Relaxed structures: CoNiAl2

In CoNiAl2, every Ni atom was replaced by Ti, Cu or Pt. Each began in the structure of CoNiAl2, and the atoms and the lattice relaxed within its symmetry.

CoTiAl2 (P4/mmm), spin-polarized, relaxed in PBE (VASP):
{"group": "P4/mmm", "cell": {"a": 2.836, "c": 6.904}, "sites": [["Al", "2h", 0.5, 0.5, 0.2915], ["Co", "1b", 0, 0, 0.5], ["Ti", "1a", 0, 0, 0]]}

CoPtAl2 (P4/mmm), held on the lattice of CoNiAl2, spin-polarized, relaxed in PBE (VASP):
{"group": "P4/mmm", "cell": {"a": 2.893, "c": 5.691}, "sites": [["Al", "2h", 0.5, 0.5, 0.273], ["Co", "1b", 0, 0, 0.5], ["Pt", "1a", 0, 0, 0]]}
